Relaxed structures: Cs2Pb2Cl3Br3

The Cl and Br atoms of Cs2Pb2Cl3Br3 were arranged in different patterns on the sites that they share. All patterns used one cell of 10 atoms with 6 of these sites, and the atoms and the lattice relaxed.

Cs2Pb2Cl3Br3 (P4mm), unstable to distortion according to a learned potential, relaxed in PBEsol (VASP):
{"group": "P4mm", "cell": {"a": 5.755, "c": 11.574}, "sites": [["Br", "1b", 0.5, 0.5, 0.5149], ["Br", "2c", 0, 0.5, 0.2746], ["Cl", "1b", 0.5, 0.5, 0.0119], ["Cl", "2c", 0, 0.5, 0.7828], ["Cs", "1a", 0, 0, 0.4919], ["Cs", "1a", 0, 0, 0.9781], ["Pb", "1b", 0.5, 0.5, 0.2544], ["Pb", "1b", 0.5, 0.5, 0.7697]]}
